Relaxed structures: CuInSe2

In CuInSe2, one Cu atom in 8 was replaced by Mn or Pt. All runs used one cell of 32 atoms, in which the atoms and the lattice relaxed.

CuInSe2 (I-42d), relaxed in vdW-DF3-opt1 (Quantum ESPRESSO):
{"group": "I-42d", "cell": {"a": 5.786, "c": 11.618}, "sites": [["Cu", "4a", 0, 0, 0], ["In", "4b", 0, 0, 0.5], ["Se", "8d", 0.2163, 0.25, 0.125]]}

Mn substituting for Cu in CuInSe2 (I-42d), 1 in 8, spin-polarized, relaxed in r2SCAN (VASP):
{"group": "I-4", "cell": {"a": 8.266, "c": 23.528}, "sites": [["Cu", "2a", 0, 0, 0], ["Cu", "2c", 0, 0.5, 0.25], ["Cu", "2d", 0, 0.5, 0.75], ["Cu", "8g", 0.2448, 0.7502, 0.1263], ["In", "4e", 0, 0, 0.2505], ["In", "4f", 0, 0.5, 0.0027], ["In", "8g", 0.244, 0.249, 0.1274], ["Mn", "2b", 0, 0, 0.5], ["Se", "8g", 0.0138, 0.7566, 0.5656], ["Se", "8g", 0.0147, 0.7683, 0.0629], ["Se", "8g", 0.0157, 0.2655, 0.3121], ["Se", "8g", 0.0157, 0.2646, 0.8116]]}

Mn substituting for Cu in CuInSe2 (I-42d), 1 in 8, spin-polarized, relaxed in PBEsol (VASP):
{"group": "I-4", "cell": {"a": 8.197, "c": 23.309}, "sites": [["Cu", "2a", 0, 0, 0], ["Cu", "2c", 0, 0.5, 0.25], ["Cu", "2d", 0, 0.5, 0.75], ["Cu", "8g", 0.2451, 0.7502, 0.1261], ["In", "4e", 0, 0, 0.2501], ["In", "4f", 0, 0.5, 0.0002], ["In", "8g", 0.2454, 0.2505, 0.1265], ["Mn", "2b", 0, 0, 0.5], ["Se", "8g", 0.0164, 0.7683, 0.0626], ["Se", "8g", 0.0167, 0.2669, 0.8121], ["Se", "8g", 0.0168, 0.7646, 0.5653], ["Se", "8g", 0.0176, 0.2673, 0.3119]]}

Pt substituting for Cu in CuInSe2 (I-42d), 1 in 8, relaxed in r2SCAN (VASP):
{"group": "I-4", "cell": {"a": 8.196, "c": 23.591}, "sites": [["Cu", "2a", 0, 0, 0], ["Cu", "2c", 0, 0.5, 0.25], ["Cu", "2d", 0, 0.5, 0.75], ["Cu", "8g", 0.2461, 0.7509, 0.1262], ["In", "4e", 0, 0, 0.2515], ["In", "4f", 0, 0.5, 0.501], ["In", "8g", 0.248, 0.7508, 0.8746], ["Pt", "2b", 0, 0, 0.5], ["Se", "8g", 0.0139, 0.2666, 0.3128], ["Se", "8g", 0.0142, 0.7644, 0.0621], ["Se", "8g", 0.0156, 0.263, 0.8114], ["Se", "8g", 0.0186, 0.7631, 0.5651]]}

Pt substituting for Cu in CuInSe2 (I-42d), 1 in 8, relaxed in PBEsol (VASP):
{"group": "I-4", "cell": {"a": 8.144, "c": 23.465}, "sites": [["Cu", "2a", 0, 0, 0], ["Cu", "2c", 0, 0.5, 0.25], ["Cu", "2d", 0, 0.5, 0.75], ["Cu", "8g", 0.2451, 0.7508, 0.1263], ["In", "4e", 0, 0, 0.2517], ["In", "4f", 0, 0.5, 0.5011], ["In", "8g", 0.2475, 0.7506, 0.8746], ["Pt", "2b", 0, 0, 0.5], ["Se", "8g", 0.0155, 0.2688, 0.3129], ["Se", "8g", 0.0161, 0.7664, 0.062], ["Se", "8g", 0.0179, 0.2649, 0.8112], ["Se", "8g", 0.0211, 0.7651, 0.5652]]}

Pt substituting for Cu in CuInSe2 (I-42d), 1 in 8, relaxed in vdW-DF3-opt1 (Quantum ESPRESSO):
{"group": "I-4", "cell": {"a": 8.163, "c": 23.535}, "sites": [["Cu", "2a", 0, 0, 0], ["Cu", "2c", 0, 0.5, 0.25], ["Cu", "2d", 0, 0.5, 0.75], ["Cu", "8g", 0.2448, 0.7508, 0.1264], ["In", "4e", 0, 0, 0.2519], ["In", "4f", 0, 0.5, 0.5012], ["In", "8g", 0.2471, 0.7508, 0.8745], ["Pt", "2b", 0, 0, 0.5], ["Se", "8g", 0.0154, 0.2691, 0.313], ["Se", "8g", 0.0162, 0.7664, 0.062], ["Se", "8g", 0.0181, 0.2647, 0.8111], ["Se", "8g", 0.0212, 0.7648, 0.5654]]}
